Relaxed structures: Li4Zn4AsP3

In Li4Zn4AsP3, one As atom in 4 was replaced by C or Sn. All runs used one cell of 48 atoms, in which the atoms and the lattice relaxed.

C substituting for As in Li4Zn4AsP3 (P-43m), 1 in 4, relaxed in PBE:
{"group": "I-43m", "cell": {"a": 11.482}, "sites": [["As", "6b", 0, 0, 0.5], ["C", "2a", 0, 0, 0], ["Li", "8c", 0.1154, 0.1154, 0.8846], ["Li", "24g", 0.1269, 0.1269, 0.3709], ["P", "24g", 0.0012, 0.2473, 0.7527], ["Zn", "8c", 0.1104, 0.1104, 0.1104], ["Zn", "24g", 0.1281, 0.3713, 0.3713]]}

Sn substituting for As in Li4Zn4AsP3 (P-43m), 1 in 4, relaxed in PBE:
{"group": "I-43m", "cell": {"a": 11.659}, "sites": [["As", "6b", 0, 0, 0.5], ["Li", "8c", 0.1312, 0.1312, 0.8688], ["Li", "24g", 0.1258, 0.1258, 0.3733], ["P", "24g", 0.0002, 0.2517, 0.2517], ["Sn", "2a", 0, 0, 0], ["Zn", "8c", 0.1293, 0.1293, 0.1293], ["Zn", "24g", 0.1258, 0.3736, 0.3736]]}
